Computed properties of In3Ga5N8 (Pm)

The starting structure is that of GaN (P6_3mc), with 3/8 of the Ga replaced by In in one ordered arrangement.

We optimised the atoms and lattice with plane-wave PBEsol in VASP, keeping the symmetry. We then ran the hybrid HSE06@PBE (GPAW) on the result. For comparison we relaxed it with the machine-learned potential MACE-MPA-0.

Computing times, on virtual CPUs of a shared server
Method | k-points | One run
PBEsol (VASP) | 5×4×4 | not given
r2SCAN (GPAW) | 5×4×4 | 25 min on 8 CPUs
HSE06@PBE (GPAW) | 3×2×3 | 3.4 min on 4 CPUs
MACE-MPA-0 | n/a | under 1 s on 1 CPU
One run is the wall time to compute the 16-atom cell from scratch, at fixed geometry with those k-points, plus any analysis of its bands, orbitals and charges, which differs between methods.

Monoclinic, Pm (No. 6), with a = 5.378 Å, b = 6.613 Å, c = 5.752 Å, β = 90.1°
N 2c (0.137, 0.232, 0.156), 2c (0.641, 0.247, 0.856), 1b (0.101, 1/2, 0.692), 1b (0.600, 1/2, 0.314), 1a (0.098, 0, 0.658), 1a (0.636, 0, 0.314)
Ga 2c (0.502, 0.244, 0.164), 2c (0.000, 0.244, 0.840), 1a (0.001, 0, 0.325)
In 1b (0.501, 1/2, 0.675), 1b (0.003, 1/2, 0.327), 1a (0.501, 0, 0.663)

At 0 K, MACE-MPA-0 finds no imaginary vibration in a supercell of 32 atoms.

Property | Method and value
Band gap (eV) | PBEsol gives 0.76, HSE06@PBE gives 1.90
Formation energy (eV/atom) | PBEsol gives −0.372, MACE-MPA-0 gives −0.297
Volume per atom (Å³) | PBEsol gives 12.79, MACE-MPA-0 gives 13.15
Bulk modulus (GPa) | MACE-MPA-0 gives 127
Harmonic-mean electron mass (m_e) | PBEsol gives 0.095
Harmonic-mean hole mass (m_e) | PBEsol gives 0.26

In PBEsol the gap is direct; the valence edge is mainly N p; the conduction edge is mainly N s and Ga s. The tight-binding model GFN1-xTB disagrees on the volume per atom, giving 14.35 Å³.